Relaxed structures: LaNiRhSn2

In LaNiRhSn2, every Rh atom was replaced by Co, Ru or Pt. Each began in the structure of LaNiRhSn2, and the atoms and the lattice relaxed within its symmetry.

LaNiRhSn2 (P4/nmm), relaxed in TM (VASP):
{"group": "P4/nmm", "origin": 2, "cell": {"a": 4.423, "c": 10.452}, "sites": [["La", "2c", 0.25, 0.25, 0.7504], ["Ni", "2c", 0.25, 0.25, 0.376], ["Rh", "2a", 0.25, 0.75, 0], ["Sn", "2b", 0.25, 0.75, 0.5], ["Sn", "2c", 0.25, 0.25, 0.137]]}

LaNiCoSn2 (P4/nmm), spin-polarized, relaxed in PBEsol (VASP):
{"group": "P4/nmm", "origin": 2, "cell": {"a": 4.405, "c": 10.137}, "sites": [["Co", "2a", 0.25, 0.75, 0], ["La", "2c", 0.25, 0.25, 0.761], ["Ni", "2c", 0.25, 0.25, 0.3707], ["Sn", "2b", 0.25, 0.75, 0.5], ["Sn", "2c", 0.25, 0.25, 0.1223]]}

LaNiPtSn2 (P4/nmm), unstable to distortion according to a learned potential, relaxed in r2SCAN (VASP):
{"group": "P4/nmm", "origin": 2, "cell": {"a": 4.56, "c": 10.277}, "sites": [["La", "2c", 0.25, 0.25, 0.7541], ["Ni", "2c", 0.25, 0.25, 0.3823], ["Pt", "2a", 0.25, 0.75, 0], ["Sn", "2b", 0.25, 0.75, 0.5], ["Sn", "2c", 0.25, 0.25, 0.1399]]}

LaNiPtSn2 (P4/nmm), unstable to distortion according to a learned potential, relaxed in PBEsol (VASP):
{"group": "P4/nmm", "origin": 2, "cell": {"a": 4.513, "c": 10.202}, "sites": [["La", "2c", 0.25, 0.25, 0.7538], ["Ni", "2c", 0.25, 0.25, 0.3831], ["Pt", "2a", 0.25, 0.75, 0], ["Sn", "2b", 0.25, 0.75, 0.5], ["Sn", "2c", 0.25, 0.25, 0.1419]]}

LaNiPtSn2 (P4/nmm), unstable to distortion according to a learned potential, relaxed in TM (VASP):
{"group": "P4/nmm", "origin": 2, "cell": {"a": 4.503, "c": 10.263}, "sites": [["La", "2c", 0.25, 0.25, 0.7518], ["Ni", "2c", 0.25, 0.25, 0.3823], ["Pt", "2a", 0.25, 0.75, 0], ["Sn", "2b", 0.25, 0.75, 0.5], ["Sn", "2c", 0.25, 0.25, 0.1421]]}
